Crystal record: HfTiTaPd (P4mm)

The starting structure is a calculated one from the Alexandria database (agm005210139).

We optimised the atoms and lattice with plane-wave r2SCAN in our DFT code, keeping the symmetry. We then ran the hybrid HSE06 (our DFT code) on the result. For comparison we relaxed it with PBEsol (our DFT code) and the machine-learned potential MACE-MPA-0.

Computing times, on virtual CPUs of a shared AMD EPYC server
Method | k-points | One run
r2SCAN (our DFT code) | 12×12×6 | 57 s on 1 CPU
r2SCAN (VASP) | 12×12×6 | not given
PBEsol (our DFT code) | 12×12×6 | 35 s on 1 CPU
r2SCAN+SOC (our DFT code) | 12×12×6 | 2.8 min on 1 CPU
mBEEF (VASP) | 12×12×6 | not given
HISS (our DFT code) | 11×11×6 | 73 s on 6 CPUs
HSE06 (our DFT code) | 11×11×6 | 61 s on 6 CPUs
MACE-MPA-0 | n/a | under 1 s on 1 CPU
One run is the wall time to compute the 4-atom cell from scratch, at fixed geometry with those k-points, plus any analysis of its bands, orbitals and charges, which differs between methods.

The Fermi velocity is from interpolated bands, which at times puts it 10 to 20% too low. HSE06 tends to make a metal's bands too wide and its moments too large, so a GGA is often nearer to measurement. The density of states is a broadened average over interpolated bands, and can be 20% or more from the value at the Fermi level itself.

Formation energy (eV/atom): r2SCAN gives −0.317, PBEsol gives −0.327, MACE-MPA-0 gives −0.340
Volume per atom (Å³): r2SCAN gives 17.64, PBEsol gives 17.20, MACE-MPA-0 gives 17.83
Bulk modulus (GPa): PBEsol gives 162, MACE-MPA-0 gives 153
Density of states at E_F (states/eV per atom): r2SCAN gives 0.85, HSE06 gives 0.68, PBEsol gives 0.86
Shear modulus (GPa): PBEsol gives 43, MACE-MPA-0 gives 47
Highest phonon at Γ (cm⁻¹): PBEsol gives 245, MACE-MPA-0 gives 204
Mean Fermi velocity (10⁵ m/s): r2SCAN gives 4.1, HSE06 gives 5.1, PBEsol gives 4.0

It has no band gap in r2SCAN. It has none in HISS or HSE06 either.

At 0 K, PBEsol finds no imaginary vibration at the zone centre.

The crystal is tetragonal (P4mm). Its primitive cell in extended XYZ format, in Å:
4
Lattice="0 -3.2266 0 -3.2266 0 0 0 0 -6.7778" pbc="T T T"
Ti 0 0 -3.439
Pd -1.613 -1.613 -5.038
Hf 0 0 -6.765
Ta -1.613 -1.613 -1.811